Relaxed structures: Pb2SnNbO6

Hydrostatic pressure was applied to Pb2SnNbO6. The atoms and the lattice relaxed at each pressure.

Pb2SnNbO6 (P4/mmm), unstable to distortion according to a learned potential, relaxed in LDA (VASP):
{"group": "P4/mmm", "cell": {"a": 4.043, "c": 8.071}, "sites": [["Nb", "1c", 0.5, 0.5, 0], ["O", "2e", 0, 0.5, 0.5], ["O", "2f", 0, 0.5, 0], ["O", "2h", 0.5, 0.5, 0.2436], ["Pb", "2g", 0, 0, 0.2538], ["Sn", "1d", 0.5, 0.5, 0.5]]}

Pb2SnNbO6 (P4/mmm), at 5 GPa, relaxed in LDA (VASP):
{"group": "P4/mmm", "cell": {"a": 4.003, "c": 7.99}, "sites": [["Nb", "1c", 0.5, 0.5, 0], ["O", "2e", 0, 0.5, 0.5], ["O", "2f", 0, 0.5, 0], ["O", "2h", 0.5, 0.5, 0.2458], ["Pb", "2g", 0, 0, 0.2528], ["Sn", "1d", 0.5, 0.5, 0.5]]}

Pb2SnNbO6 (P4/mmm), at 10 GPa, relaxed in LDA (VASP):
{"group": "P4/mmm", "cell": {"a": 3.97, "c": 7.93}, "sites": [["Nb", "1c", 0.5, 0.5, 0], ["O", "2e", 0, 0.5, 0.5], ["O", "2f", 0, 0.5, 0], ["O", "2h", 0.5, 0.5, 0.2468], ["Pb", "2g", 0, 0, 0.2524], ["Sn", "1d", 0.5, 0.5, 0.5]]}

Pb2SnNbO6 (P4/mmm), at 15 GPa, relaxed in LDA (VASP):
{"group": "P4/mmm", "cell": {"a": 3.941, "c": 7.877}, "sites": [["Nb", "1c", 0.5, 0.5, 0], ["O", "2e", 0, 0.5, 0.5], ["O", "2f", 0, 0.5, 0], ["O", "2h", 0.5, 0.5, 0.2474], ["Pb", "2g", 0, 0, 0.2522], ["Sn", "1d", 0.5, 0.5, 0.5]]}
